Relaxed structures: LiMgVO4

One point defect at a time was put into LiMgVO4: Li vacancy; Mg-on-Li antisite; Mg interstitial. The perfect cell has 28 atoms. Its lattice was held, and the atoms relaxed.

LiMgVO4 (Cmcm), relaxed in PBE (VASP):
{"group": "Cmcm", "cell": {"a": 5.686, "b": 8.66, "c": 6.283}, "sites": [["Li", "4c", 0, 0.1621, 0.25], ["Mg", "4b", 0, 0.5, 0], ["O", "8f", 0, 0.259, 0.5301], ["O", "8g", 0.2449, 0.0204, 0.75], ["V", "4c", 0, 0.1455, 0.75]]}

A neutral Li vacancy in LiMgVO4 (Cmcm), 28-atom cell, spin-polarized, relaxed in PBE (VASP):
{"group": "Imm2", "cell": {"a": 5.686, "b": 12.566, "c": 8.66}, "sites": [["Li", "2a", 0, 0, 0.8384], ["Li", "4d", 0, 0.2501, 0.1611], ["Mg", "4d", 0, 0.1257, 0.4998], ["Mg", "4d", 0, 0.3759, 0.5009], ["O", "4c", 0.2421, 0, 0.0196], ["O", "4c", 0.2455, 0, 0.5288], ["O", "4d", 0, 0.1113, 0.2587], ["O", "4d", 0, 0.138, 0.7423], ["O", "4d", 0, 0.3549, 0.736], ["O", "4d", 0, 0.3898, 0.2575], ["O", "8e", 0.2457, 0.2505, 0.9795], ["V", "2a", 0, 0, 0.1467], ["V", "2b", 0, 0.5, 0.1411], ["V", "4d", 0, 0.25, 0.8543]]}

A neutral Mg-on-Li antisite in LiMgVO4 (Cmcm), 28-atom cell, spin-polarized, relaxed in PBE (VASP):
{"group": "Imm2", "cell": {"a": 5.686, "b": 12.566, "c": 8.66}, "sites": [["Li", "2a", 0, 0, 0.8389], ["Li", "4d", 0, 0.25, 0.1613], ["Mg", "2b", 0, 0.5, 0.8408], ["Mg", "4d", 0, 0.1211, 0.5012], ["Mg", "4d", 0, 0.3727, 0.4969], ["O", "4c", 0.2413, 0.5, 0.0104], ["O", "4c", 0.2474, 0, 0.0218], ["O", "4d", 0, 0.1098, 0.258], ["O", "4d", 0, 0.1377, 0.7426], ["O", "4d", 0, 0.3598, 0.7383], ["O", "4d", 0, 0.3844, 0.2628], ["O", "8e", 0.2434, 0.2504, 0.9802], ["V", "2a", 0, 0, 0.1443], ["V", "2b", 0, 0.5, 0.1589], ["V", "4d", 0, 0.248, 0.8549]]}

A neutral Mg interstitial in LiMgVO4 (Cmcm), 28-atom cell, spin-polarized, relaxed in PBE (VASP):
29
Lattice="-5.6859 0 0 2.843 -4.3299 6.283 2.843 4.3299 6.283" pbc="T T T"
O -4.376 0.296 1.407
O -1.505 0.142 1.631
O -2.89 -2.065 3.053
Mg -3.095 0.152 3.072
V -0.461 -1.153 4.441
O 1.169 -0.226 4.624
V -2.872 3.146 4.63
Mg 1.714 -2.354 4.725
O -1.714 0.061 4.656
Li -0.092 1.417 4.772
Li -1.686 -3.091 5.919
O -0.069 -2.273 5.869
O 2.68 2.162 6.005
Mg 2.635 0.092 6.242
Mg 0.13 4.205 6.315
O 2.67 -1.995 6.429
O -0.074 2.222 6.523
Li -0.128 -1.393 7.632
Li 2.853 3.015 7.746
O -1.478 0.197 7.816
O 1.286 0.175 7.855
V -0.091 1.261 7.918
V 2.647 -2.982 7.976
O 2.861 -2.019 9.362
Mg 2.755 0.012 9.378
O -0.055 -2.093 9.487
O 2.846 2.075 9.451
O 1.435 -0.216 11.02
O 4.278 -0.031 10.965
